Computed properties of Mg2ZnHgSTe3 (Pmm2)

This crystal was modelled from Mg2Cd2STe3 (Pmm2; itself made from Cd4SeTe3 by substitution) by replacing Cd by Hg, then replacing 50% of the Hg by Zn in an ordered pattern.

VASP relaxed the cell in PBEsol, with PBE PAW potentials (Mg, S, Zn, Te, Hg), a 450 eV cutoff, Gaussian smearing of 0.02 eV. That geometry also served for the hybrid HSE06 (VASP). A copy was also relaxed with the machine-learned potential PET-MAD-S 1.6.

Computing times, on virtual CPUs of a shared Intel Xeon server
Method | k-points | One run
PBEsol (VASP) | 5×3×4 | not given
r2SCAN (GPAW) | 5×3×4 | 4.8 min on 2 CPUs
HSE06 (VASP) | 3×2×2 | not given
PET-MAD-S 1.6 | n/a | under 1 s on 1 CPU
One run is the wall time to compute the 8-atom cell from scratch, at fixed geometry with those k-points, plus any analysis of its bands, orbitals and charges, which differs between methods.

Spin-orbit coupling is left out of the properties listed below, though the crystal holds Hg and Te. The formation energy's elemental references include the S8 molecule.

{"space_group": "Pmm2 (No. 25)", "abc_angstrom": [4.344, 8.882, 6.078], "angles": [90, 90, 90], "sites": [["Mg", "2h", 0.5, 0.2176, 0.5225], ["S", "1c", 0.5, 0, 0.7723], ["Zn", "1a", 0, 0, 0.9659], ["Hg", "1b", 0, 0.5, 0.0127], ["Te", "2g", 0, 0.227, 0.241], ["Te", "1d", 0.5, 0.5, 0.7221]]}

Band gap (eV): PBEsol gives 0.53, HSE06 gives 1.43
Formation energy (eV/atom): PBEsol gives −0.610, PET-MAD-S 1.6 gives −0.811
Volume per atom (Å³): PBEsol gives 29.31, PET-MAD-S 1.6 gives 29.82
Bulk modulus (GPa): PBEsol gives 43, PET-MAD-S 1.6 gives 42
Harmonic-mean electron mass (m_e): PBEsol gives 0.106

In PBEsol the gap is indirect; the valence edge is mainly Te p.

At 0 K, PBEsol finds a vibration that is very soft or unstable, though PBEsol in the program Quantum ESPRESSO finds no imaginary vibration at the zone centre.